Relaxed structures: InAl2P3

The outermost plane of P on both faces of a (010) film of InAl2P3 was replaced by N, As or Sb. The film has 12 atoms in its cell. They relaxed, at the in-plane lattice that an earlier step gave it.

A (010) film of InAl2P3, about 12 Å thick ({110} on the underlying cubic axes), relaxed in PBE (Quantum ESPRESSO):
12
Lattice="3.9913 0 0 0 5.652 0 0 0 23.1952" pbc="T T F"
P 1.996 4.28 6.3
Al 0 5.327 6.992
In 1.996 2.931 8.509
P 0 1.35 8.63
Al 0 0.086 10.663
P 1.996 4.394 10.672
P 0 1.568 12.524
Al 1.996 2.912 12.532
P 1.996 4.176 14.565
In 0 0.105 14.687
Al 1.996 2.501 16.203
P 0 1.454 16.895

A (010) film of InAl2P3, about 12 Å thick ({110} on the underlying cubic axes), with N for the outermost P, relaxed in PBE (Quantum ESPRESSO):
12
Lattice="3.9913 0 0 0 5.652 0 0 0 23.597" pbc="T T F"
N 1.996 4.62 7.348
Al 0 5.043 7.367
P 0 1.321 8.736
In 1.996 2.908 8.731
Al 0 0.092 10.823
P 1.996 4.386 10.906
P 0 1.56 12.691
Al 1.996 2.918 12.774
In 0 0.082 14.866
P 1.996 4.147 14.861
N 0 1.794 16.249
Al 1.996 2.217 16.23

A (010) film of InAl2P3, about 12 Å thick ({110} on the underlying cubic axes), with As for the outermost P, relaxed in PBE (Quantum ESPRESSO):
12
Lattice="3.9913 0 0 0 5.652 0 0 0 23.597" pbc="T T F"
As 1.996 4.239 6.345
Al 0 5.372 7.169
In 1.996 2.938 8.699
P 0 1.352 8.848
Al 0 0.079 10.87
P 1.996 4.389 10.868
P 0 1.563 12.729
Al 1.996 2.905 12.727
P 1.996 4.178 14.749
In 0 0.112 14.898
Al 1.996 2.546 16.428
As 0 1.413 17.252

A (010) film of InAl2P3, about 12 Å thick ({110} on the underlying cubic axes), with Sb for the outermost P, relaxed in PBE (Quantum ESPRESSO):
12
Lattice="3.9913 0 0 0 5.652 0 0 0 23.597" pbc="T T F"
Sb 1.996 4.179 6.084
Al 0 5.463 7.134
In 1.996 2.943 8.68
P 0 1.353 8.881
Al 0 0.058 10.883
P 1.996 4.374 10.859
P 0 1.548 12.738
Al 1.996 2.884 12.714
P 1.996 4.179 14.716
In 0 0.117 14.917
Al 1.996 2.637 16.463
Sb 0 1.353 17.513
